Relaxed structures: InGaSe2

A uniaxial stress strained InGaSe2 along [010]. Positive strain is tensile. Indices refer to the conventional cell of the ordered crystal (I222). On the tetragonal axes of the simpler crystal in which Ga and In aren't told apart, [010] is of the type <100>. The atoms and the rest of the lattice relaxed, so that the only stress is the imposed one.

InGaSe2 (I222), unstable to distortion according to a learned potential, relaxed in PBEsol (VASP):
{"group": "I222", "cell": {"a": 6.478, "b": 7.738, "c": 7.798}, "sites": [["Ga", "2b", 0, 0.5, 0.5], ["Ga", "2c", 0, 0, 0.5], ["In", "2a", 0, 0, 0], ["In", "2d", 0, 0.5, 0], ["Se", "8k", 0.2299, 0.1779, 0.3252]]}

InGaSe2 (I222), -1% uniaxial strain along [010], relaxed in PBEsol (VASP):
{"group": "I222", "cell": {"a": 6.49, "b": 7.66, "c": 7.818}, "sites": [["Ga", "2b", 0, 0.5, 0.5], ["Ga", "2c", 0, 0, 0.5], ["In", "2a", 0, 0, 0], ["In", "2d", 0, 0.5, 0], ["Se", "8k", 0.2298, 0.1788, 0.3252]]}

InGaSe2 (I222), -0.5% uniaxial strain along [010], relaxed in PBEsol (VASP):
{"group": "I222", "cell": {"a": 6.484, "b": 7.699, "c": 7.808}, "sites": [["Ga", "2b", 0, 0.5, 0.5], ["Ga", "2c", 0, 0, 0.5], ["In", "2a", 0, 0, 0], ["In", "2d", 0, 0.5, 0], ["Se", "8k", 0.2299, 0.1783, 0.3252]]}

InGaSe2 (I222), +0.5% uniaxial strain along [010], relaxed in PBEsol (VASP):
{"group": "I222", "cell": {"a": 6.472, "b": 7.776, "c": 7.788}, "sites": [["Ga", "2b", 0, 0.5, 0.5], ["Ga", "2c", 0, 0, 0.5], ["In", "2a", 0, 0, 0], ["In", "2d", 0, 0.5, 0], ["Se", "8k", 0.2299, 0.1775, 0.3252]]}

InGaSe2 (I222), +1% uniaxial strain along [010], relaxed in PBEsol (VASP):
{"group": "I222", "cell": {"a": 6.467, "b": 7.778, "c": 7.815}, "sites": [["Ga", "2b", 0, 0.5, 0.5], ["Ga", "2d", 0, 0.5, 0], ["In", "2a", 0, 0, 0], ["In", "2c", 0, 0, 0.5], ["Se", "8k", 0.23, 0.3253, 0.8229]]}

InGaSe2 (I222), +1% uniaxial strain along [010], other dimensions held, relaxed in PBEsol (VASP):
{"group": "I222", "cell": {"a": 6.478, "b": 7.798, "c": 7.815}, "sites": [["Ga", "2b", 0, 0.5, 0.5], ["Ga", "2d", 0, 0.5, 0], ["In", "2a", 0, 0, 0], ["In", "2c", 0, 0, 0.5], ["Se", "8k", 0.2299, 0.3257, 0.8232]]}
